Relaxed structures: GaAlSb2

One point defect at a time was put into GaAlSb2: Sb-on-Ga antisite; Sb vacancy (next to 3 Al and 1 Ga); Sb vacancy (next to 1 Al and 3 Ga). The perfect cell has 28 atoms. Its lattice was held, and the atoms relaxed.

A neutral Sb-on-Ga antisite in GaAlSb2 (R3m), 28-atom cell, relaxed in LDA (VASP):
{"group": "R3", "cell": {"a": 11.405, "c": 21.113}, "sites": [["Al", "3a", 0, 0, 0.7143], ["Al", "9b", 0.0492, 0.8083, 0.3827], ["Al", "9b", 0.1395, 0.4225, 0.7135], ["Ga", "9b", 0.0445, 0.812, 0.8822], ["Ga", "9b", 0.1418, 0.4343, 0.2124], ["Sb", "3a", 0, 0, 0.0755], ["Sb", "3a", 0, 0, 0.2138], ["Sb", "3a", 0, 0, 0.5885], ["Sb", "9b", 0.0472, 0.8109, 0.7585], ["Sb", "9b", 0.0548, 0.791, 0.2589], ["Sb", "9b", 0.1402, 0.4281, 0.589], ["Sb", "9b", 0.144, 0.4288, 0.0888]]}

A neutral Sb vacancy (next to 3 Al and 1 Ga) in GaAlSb2 (R3m), 28-atom cell, relaxed in LDA (VASP):
{"group": "R3", "cell": {"a": 11.405, "c": 21.113}, "sites": [["Al", "3a", 0, 0, 0.4289], ["Al", "9b", 0.0545, 0.8152, 0.0958], ["Al", "9b", 0.1759, 0.4721, 0.4325], ["Ga", "3a", 0, 0, 0.9047], ["Ga", "9b", 0.0462, 0.807, 0.5945], ["Ga", "9b", 0.1422, 0.4245, 0.9317], ["Sb", "3a", 0, 0, 0.303], ["Sb", "9b", 0.0438, 0.816, 0.9682], ["Sb", "9b", 0.0584, 0.8086, 0.4694], ["Sb", "9b", 0.1405, 0.416, 0.8058], ["Sb", "9b", 0.1457, 0.4334, 0.3053]]}

A neutral Sb vacancy (next to 1 Al and 3 Ga) in GaAlSb2 (R3m), 28-atom cell, relaxed in LDA (VASP):
{"group": "R3", "cell": {"a": 11.405, "c": 21.113}, "sites": [["Al", "3a", 0, 0, 0.1081], ["Al", "9b", 0.0443, 0.8066, 0.8103], ["Al", "9b", 0.1403, 0.4263, 0.1465], ["Ga", "3a", 0, 0, 0.6429], ["Ga", "9b", 0.0482, 0.8138, 0.306], ["Ga", "9b", 0.1611, 0.4528, 0.6521], ["Sb", "3a", 0, 0, 0.5196], ["Sb", "9b", 0.0443, 0.8206, 0.1786], ["Sb", "9b", 0.0482, 0.8059, 0.6834], ["Sb", "9b", 0.142, 0.426, 0.0194], ["Sb", "9b", 0.1457, 0.4347, 0.5245]]}
